Relaxed structures: Ge3Si

In Ge3Si, one Ge atom in 48 (next to 4 Ge) was replaced by Al or Sb. All runs used one cell of 64 atoms, in which the atoms and the lattice relaxed.

Al substituting for Ge (next to 4 Ge) in Ge3Si (R3m), 1 in 48, relaxed in PBE:
{"group": "R3m", "cell": {"a": 16.05, "c": 19.681}, "sites": [["Al", "3a", 0, 0, 0.2488], ["Ge", "3a", 0, 0, 0.1231], ["Ge", "3a", 0, 0, 0.6267], ["Ge", "9b", 0.0827, 0.1654, 0.2937], ["Ge", "9b", 0.0834, 0.1668, 0.9167], ["Ge", "9b", 0.0834, 0.1669, 0.7901], ["Ge", "9b", 0.1664, 0.0832, 0.4563], ["Ge", "9b", 0.1667, 0.3334, 0.4569], ["Ge", "9b", 0.1667, 0.3334, 0.5831], ["Ge", "9b", 0.1669, 0.0834, 0.5831], ["Ge", "9b", 0.167, 0.334, 0.96], ["Ge", "9b", 0.1672, 0.0836, 0.9599], ["Ge", "18c", 0.0004, 0.2501, 0.6268], ["Ge", "18c", 0.0011, 0.2502, 0.2505], ["Ge", "18c", 0.084, 0.4172, 0.7902], ["Si", "3a", 0, 0, 0.75], ["Si", "9b", 0.0838, 0.1677, 0.4162], ["Si", "9b", 0.1655, 0.0828, 0.0827], ["Si", "9b", 0.1667, 0.3334, 0.0833], ["Si", "18c", 0.0001, 0.2503, 0.7501]]}

Sb substituting for Ge (next to 4 Ge) in Ge3Si (R3m), 1 in 48, relaxed in PBE:
{"group": "R3m", "cell": {"a": 16.11, "c": 19.787}, "sites": [["Ge", "3a", 0, 0, 0.1147], ["Ge", "3a", 0, 0, 0.6271], ["Ge", "9b", 0, 0.5, 0.2501], ["Ge", "9b", 0.0006, 0.5003, 0.6272], ["Ge", "9b", 0.0833, 0.1665, 0.9165], ["Ge", "9b", 0.0833, 0.1666, 0.7899], ["Ge", "9b", 0.0892, 0.1784, 0.2964], ["Ge", "9b", 0.1665, 0.0832, 0.5837], ["Ge", "9b", 0.1669, 0.0835, 0.9594], ["Ge", "9b", 0.1671, 0.3341, 0.4571], ["Ge", "9b", 0.1672, 0.0836, 0.457], ["Ge", "18c", 0.0002, 0.2505, 0.1229], ["Ge", "18c", 0.0007, 0.2497, 0.6271], ["Ge", "18c", 0.0814, 0.4136, 0.9162], ["Sb", "3a", 0, 0, 0.2503], ["Si", "3a", 0, 0, 0.7498], ["Si", "9b", 0.0837, 0.1673, 0.4185], ["Si", "9b", 0.1667, 0.3334, 0.0831], ["Si", "9b", 0.169, 0.0845, 0.0818], ["Si", "18c", 0.0836, 0.4169, 0.4164]]}
